Relaxed structures: SrNi4O8

In SrNi4O8, one Ni atom in 8 (site 1 of 2) was replaced by Be, Hf or Re. All runs used one cell of 26 atoms, in which the atoms and the lattice relaxed.

Be substituting for Ni (site 1 of 2) in SrNi4O8 (R-3m), 1 in 8, spin-polarized, relaxed in PBEsol (VASP):
{"group": "R-3m", "cell": {"a": 5.568, "c": 35.13}, "sites": [["Be", "3b", 0, 0, 0.5], ["Ni", "3a", 0, 0, 0], ["Ni", "9d", 0, 0.5, 0.5], ["Ni", "9e", 0, 0.5, 0], ["O", "6c", 0, 0, 0.1396], ["O", "6c", 0, 0, 0.361], ["O", "18h", 0.0028, 0.5014, 0.1395], ["O", "18h", 0.0078, 0.5039, 0.3614], ["Sr", "6c", 0, 0, 0.2476]]}

Hf substituting for Ni (site 1 of 2) in SrNi4O8 (R-3m), 1 in 8, spin-polarized, relaxed in PBEsol (VASP):
{"group": "C2/m", "cell": {"a": 10.066, "b": 5.678, "c": 12.344, "beta": 106.92}, "sites": [["Hf", "2b", 0, 0.5, 0], ["Ni", "2a", 0, 0, 0], ["Ni", "2c", 0, 0, 0.5], ["Ni", "2d", 0, 0.5, 0.5], ["Ni", "4e", 0.25, 0.25, 0], ["Ni", "4f", 0.25, 0.25, 0.5], ["O", "4i", 0.1359, 0.5, 0.4217], ["O", "4i", 0.1388, 0, 0.9239], ["O", "4i", 0.1472, 0.5, 0.9118], ["O", "4i", 0.1506, 0, 0.4152], ["O", "8j", 0.1097, 0.2316, 0.0952], ["O", "8j", 0.1135, 0.2445, 0.5787], ["Sr", "4i", 0.2444, 0.5, 0.7474]]}

Re substituting for Ni (site 1 of 2) in SrNi4O8 (R-3m), 1 in 8, spin-polarized, relaxed in PBEsol (VASP):
{"group": "R-3m", "cell": {"a": 5.749, "c": 34.911}, "sites": [["Ni", "3b", 0, 0, 0.5], ["Ni", "9d", 0, 0.5, 0.5], ["Ni", "9e", 0, 0.5, 0], ["O", "6c", 0, 0, 0.1399], ["O", "6c", 0, 0, 0.3578], ["O", "18h", 0.0117, 0.5059, 0.8606], ["O", "18h", 0.0152, 0.5076, 0.6352], ["Re", "3a", 0, 0, 0], ["Sr", "6c", 0, 0, 0.2497]]}
